Tetragonal SnZn3O4 from first principles

This crystal was modelled from CdZn3O4 (P4/mmm; itself made from ZnO by substitution) by replacing Cd by Sn.

PBEsol: plane-wave DFT, gave the structure
MACE-MPA-0: machine-learned potential, relaxed for itself

Computing times, on virtual CPUs of a shared Intel Xeon (Granite Rapids) server
Method | k-points | One run
PBEsol | 11×11×4 | 44 s on 1 CPU
r2SCAN | 11×11×4 | 54 s on 1 CPU
HSE06 | 6×6×2 | 87 s on 2 CPUs
MACE-MPA-0 | n/a | under 1 s on 1 CPU
One run is the wall time to compute the 8-atom cell from scratch, at fixed geometry with those k-points, plus any analysis of its bands, orbitals and charges, which differs between methods.

A machine-learned potential finds that this structure, once disturbed, distorts and gains at least 236 meV per atom. The density of states is a broadened average over interpolated bands, and can be 20% or more from the value at the Fermi level itself.

Formation energy (eV/atom): PBEsol gives −1.083, MACE-MPA-0 gives −1.151
Volume per atom (Å³): PBEsol gives 11.63, MACE-MPA-0 gives 12.22
Density of states at E_F (states/eV per atom): PBEsol gives 0.10
Highest phonon at Γ (cm⁻¹): PBEsol gives 517, MACE-MPA-0 gives 498

It has no band gap in PBEsol.

At 0 K, PBEsol finds it unstable, with imaginary vibration at the zone centre (down to 284i cm⁻¹).

The crystal is tetragonal (P4/mmm). Its primitive cell in extended XYZ format, in Å:
8
Lattice="3.2391 0 0 0 3.2391 0 0 0 8.8645" pbc="T T T"
O 0 0 6.436
O 1.62 1.62 4.432
O 0 0 2.429
O 1.62 1.62 0
Zn 1.62 1.62 6.431
Zn 0 0 4.432
Zn 1.62 1.62 2.433
Sn 0 0 0